Relaxed structures: Mg2SnTe4

In Mg2SnTe4, every Te atom was replaced by S or Se. Each began in the structure of Mg2SnTe4, and the atoms and the lattice relaxed within its symmetry.

Mg2SnTe4 (I-42m), relaxed in WC (GPAW):
{"group": "I-42m", "cell": {"a": 6.329, "c": 12.144}, "sites": [["Mg", "4d", 0, 0.5, 0.25], ["Sn", "2a", 0, 0, 0], ["Te", "8i", 0.2314, 0.2314, 0.3863]]}

Mg2SnTe4 (I-42m), relaxed in SG4 (VASP):
{"group": "I-42m", "cell": {"a": 6.331, "c": 12.11}, "sites": [["Mg", "4d", 0, 0.5, 0.25], ["Sn", "2a", 0, 0, 0], ["Te", "8i", 0.2312, 0.2312, 0.3864]]}

Mg2SnTe4 (I-42m), relaxed in BLYP+D3(BJ) (SIESTA):
{"group": "I-42m", "cell": {"a": 6.199, "c": 12.35}, "sites": [["Mg", "4d", 0, 0.5, 0.25], ["Sn", "2a", 0, 0, 0], ["Te", "8i", 0.2194, 0.2194, 0.3854]]}

Mg2SnS4 (I-42m), relaxed in PBEsol (VASP):
{"group": "I-42m", "cell": {"a": 5.787, "c": 10.407}, "sites": [["Mg", "4d", 0, 0.5, 0.25], ["S", "8i", 0.2493, 0.2493, 0.3798], ["Sn", "2a", 0, 0, 0]]}

Mg2SnS4 (I-42m), relaxed in r2SCAN (VASP):
{"group": "I-42m", "cell": {"a": 5.805, "c": 10.524}, "sites": [["Mg", "4d", 0, 0.5, 0.25], ["S", "8i", 0.2468, 0.2468, 0.8776], ["Sn", "2a", 0, 0, 0]]}

Mg2SnS4 (I-42m), relaxed in SG4 (VASP):
{"group": "I-42m", "cell": {"a": 5.797, "c": 10.343}, "sites": [["Mg", "4d", 0, 0.5, 0.25], ["S", "8i", 0.2498, 0.2498, 0.3796], ["Sn", "2a", 0, 0, 0]]}

Mg2SnS4 (I-42m), relaxed in BLYP+D3(BJ) (SIESTA):
{"group": "I-42m", "cell": {"a": 5.57, "c": 10.788}, "sites": [["Mg", "4d", 0, 0.5, 0.25], ["S", "8i", 0.2311, 0.2311, 0.3833], ["Sn", "2a", 0, 0, 0]]}

Mg2SnSe4 (I-42m), relaxed in HSE06 (VASP):
{"group": "I-42m", "cell": {"a": 6.069, "c": 11.047}, "sites": [["Mg", "4d", 0, 0.5, 0.25], ["Se", "8i", 0.2485, 0.2485, 0.3801], ["Sn", "2a", 0, 0, 0]]}

Mg2SnSe4 (I-42m), relaxed in PBEsol (VASP):
{"group": "I-42m", "cell": {"a": 5.991, "c": 10.995}, "sites": [["Mg", "4d", 0, 0.5, 0.25], ["Se", "8i", 0.2403, 0.2403, 0.3835], ["Sn", "2a", 0, 0, 0]]}

Mg2SnSe4 (I-42m), relaxed in WC (GPAW):
{"group": "I-42m", "cell": {"a": 5.987, "c": 10.967}, "sites": [["Mg", "4d", 0, 0.5, 0.25], ["Se", "8i", 0.2397, 0.2397, 0.3841], ["Sn", "2a", 0, 0, 0]]}

Mg2SnSe4 (I-42m), relaxed in SG4 (VASP):
{"group": "I-42m", "cell": {"a": 5.998, "c": 10.918}, "sites": [["Mg", "4d", 0, 0.5, 0.25], ["Se", "8i", 0.2402, 0.2402, 0.3837], ["Sn", "2a", 0, 0, 0]]}

Mg2SnSe4 (I-42m), relaxed in BLYP+D3(BJ) (SIESTA):
{"group": "I-42m", "cell": {"a": 5.798, "c": 11.289}, "sites": [["Mg", "4d", 0, 0.5, 0.25], ["Se", "8i", 0.2246, 0.2246, 0.3848], ["Sn", "2a", 0, 0, 0]]}
